Relaxed structures: HfZrGe2O8

The amount of Ga in HfZrGe2O8 was varied, by putting it in place of one Ge atom (site 2 of 2) in cells of 48 and 24 atoms. In each cell the atoms and the lattice relaxed.

Ga substituting for Ge (site 2 of 2) in HfZrGe2O8 (I-4), 12.5% Ga, spin-polarized, relaxed in r2SCAN (VASP):
{"group": "I-4", "cell": {"a": 6.895, "c": 21.062}, "sites": [["Ga", "2a", 0, 0, 0], ["Ge", "2b", 0, 0, 0.5], ["Ge", "2c", 0, 0.5, 0.25], ["Ge", "2d", 0, 0.5, 0.75], ["Ge", "8g", 0.2467, 0.2512, 0.1258], ["Hf", "4e", 0, 0, 0.2502], ["Hf", "4f", 0, 0.5, 0.5011], ["O", "8g", 0.0294, 0.2982, 0.0836], ["O", "8g", 0.0296, 0.798, 0.3333], ["O", "8g", 0.0308, 0.7992, 0.8332], ["O", "8g", 0.0353, 0.2951, 0.584], ["O", "8g", 0.046, 0.7213, 0.2094], ["O", "8g", 0.0464, 0.7208, 0.7094], ["O", "8g", 0.0471, 0.2209, 0.4593], ["O", "8g", 0.0537, 0.2307, 0.958], ["Zr", "8g", 0.2478, 0.2519, 0.8752]]}

Ga substituting for Ge (site 2 of 2) in HfZrGe2O8 (I-4), 12.5% Ga, spin-polarized, relaxed in PBEsol (VASP):
{"group": "I-4", "cell": {"a": 6.883, "c": 20.962}, "sites": [["Ga", "2a", 0, 0, 0], ["Ge", "2b", 0, 0, 0.5], ["Ge", "2c", 0, 0.5, 0.25], ["Ge", "2d", 0, 0.5, 0.75], ["Ge", "8g", 0.2469, 0.2514, 0.1257], ["Hf", "4e", 0, 0, 0.2503], ["Hf", "4f", 0, 0.5, 0.5012], ["O", "8g", 0.0286, 0.2983, 0.0832], ["O", "8g", 0.0286, 0.7974, 0.3329], ["O", "8g", 0.0301, 0.7985, 0.8327], ["O", "8g", 0.0341, 0.2942, 0.5835], ["O", "8g", 0.0455, 0.722, 0.2088], ["O", "8g", 0.0458, 0.7214, 0.7088], ["O", "8g", 0.0466, 0.2216, 0.4588], ["O", "8g", 0.0528, 0.2305, 0.9575], ["Zr", "8g", 0.2477, 0.2517, 0.8752]]}

Ga substituting for Ge (site 2 of 2) in HfZrGe2O8 (I-4), 25% Ga, spin-polarized, relaxed in r2SCAN (VASP):
24
Lattice="-2.4453 2.4452 -5.2546 2.4453 -2.4452 -5.2546 -4.8916 -4.8915 0" pbc="T T T"
Ga 0 0 -10.503
O -3.576 -3.294 -8.761
O -1.315 -1.598 -8.761
Ge -4.877 -2.474 -7.88
Ge -0.015 -2.417 -7.88
O -5.728 -3.76 -7.003
O -0.84 -3.719 -7.011
O -4.051 -1.173 -7.011
O 0.836 -1.132 -7.003
O -3.298 -3.756 -6.113
O -1.593 -1.135 -6.113
Ge -2.446 -2.446 -5.264
Hf 0 0 -5.23
O -5.949 -3.315 -4.369
O -1.139 -3.291 -4.401
O -3.753 -1.6 -4.401
O 1.057 -1.577 -4.369
O -3.719 -4.07 -3.496
O -1.173 -0.822 -3.496
Zr -4.871 -2.467 -2.627
Zr -0.021 -2.424 -2.627
O -4.024 -3.507 -0.883
O -0.868 -1.384 -0.883
Hf -2.446 -2.446 -0.025

Ga substituting for Ge (site 2 of 2) in HfZrGe2O8 (I-4), 25% Ga, spin-polarized, relaxed in PBEsol (VASP):
24
Lattice="-2.4409 2.4413 -5.2299 2.4409 -2.4413 -5.2299 -4.8825 -4.8834 0" pbc="T T T"
Ga 0 0 -10.452
O -3.564 -3.292 -8.728
O -1.319 -1.592 -8.728
Ge -4.868 -2.47 -7.844
Ge -0.015 -2.414 -7.844
O -5.721 -3.757 -6.961
O -0.847 -3.714 -6.968
O -4.036 -1.169 -6.968
O 0.838 -1.127 -6.961
O -3.298 -3.751 -6.096
O -1.584 -1.132 -6.096
Ge -2.441 -2.442 -5.241
Hf 0 0 -5.202
O -1.136 -3.292 -4.369
O -3.746 -1.591 -4.369
O -5.943 -3.313 -4.336
O 1.061 -1.57 -4.336
O -3.713 -4.053 -3.49
O -1.17 -0.831 -3.49
Zr -4.863 -2.463 -2.615
Zr -0.019 -2.42 -2.615
O -4.014 -3.506 -0.889
O -0.869 -1.377 -0.889
Hf -2.441 -2.442 -0.027
